CaCd2SSe2 (Imm2)

CaCd2SSe2 was built from MgZn2SSe2 (Imm2; itself made from ZnSe by substitution) by replacing Zn by Cd, then replacing Mg by Ca.

How was it computed?
HSE06: hybrid DFT (our DFT code), gave the structure
r2SCAN: meta-GGA DFT (our DFT code), relaxed for itself
HISS+SOC: hybrid DFT (our DFT code), relaxed for itself
PET-OMat-S: machine-learned potential, relaxed for itself

Computing times, on virtual CPUs of a shared AMD EPYC server
Method | k-points | One run
HSE06 (our DFT code) | 4×4×4 | 80 s on 2 CPUs
r2SCAN (our DFT code) | 6×6×6 | 77 s on 1 CPU
TPSS (VASP) | 6×6×6 | not given
HISS+SOC (our DFT code) | 4×4×4 | 3.2 min on 6 CPUs
PET-OMat-S | n/a | under 1 s on 1 CPU
One run is the wall time to compute the 6-atom cell from scratch, at fixed geometry with those k-points, plus any analysis of its bands, orbitals and charges, which differs between methods. Semilocal runs correct the energies, forces and stresses of HSE06 (our DFT code) and HISS+SOC (our DFT code) for a coarse k-mesh, and a single run's time leaves them out.

The formation energy's elemental references include the S8 molecule. HISS is a doubly range-separated hybrid on PBE, with exact exchange only at middle range. The HSE06 k-mesh is coarse, which can put its gap about 0.05 eV off.

Where are the atoms?
data_CaCd2SSe2
_symmetry_space_group_name_H-M 'Imm2'
_symmetry_Int_Tables_number 44
_cell_length_a 4.36
_cell_length_b 4.406
_cell_length_c 18.577
_cell_angle_alpha 90
_cell_angle_beta 90
_cell_angle_gamma 90
loop_
_atom_site_label
_atom_site_fract_x
_atom_site_fract_y
_atom_site_fract_z
Ca1 0 0 0.6731
S1 0.5 0 0.2579
Cd1 0 0 0.9958
Cd2 0 0 0.3331
Se1 0 0.5 0.4133
Se2 0 0.5 0.0768

Ca has 2 S at 2.71 and 2 Se at 2.82 Å.

What does the calculation predict?
Band gap (eV): HSE06 gives 2.24, r2SCAN gives 1.77, HISS+SOC gives 2.53
Formation energy (eV/atom): HSE06 gives −1.160, r2SCAN gives −1.196, PET-OMat-S gives −1.016
Volume per atom (Å³): HSE06 gives 29.74, r2SCAN gives 29.58, HISS+SOC gives 29.33, PET-OMat-S gives 30.42
Bulk modulus (GPa): HSE06 gives 47, r2SCAN gives 48, PET-OMat-S gives 42
Harmonic-mean electron mass (m_e): r2SCAN gives 0.194, HISS+SOC gives 0.204
Harmonic-mean hole mass (m_e): r2SCAN gives 1.29, HISS+SOC gives 1.15

What is known of its stability?
At 0 K, PBEsol in our DFT code finds no imaginary vibration at the zone centre.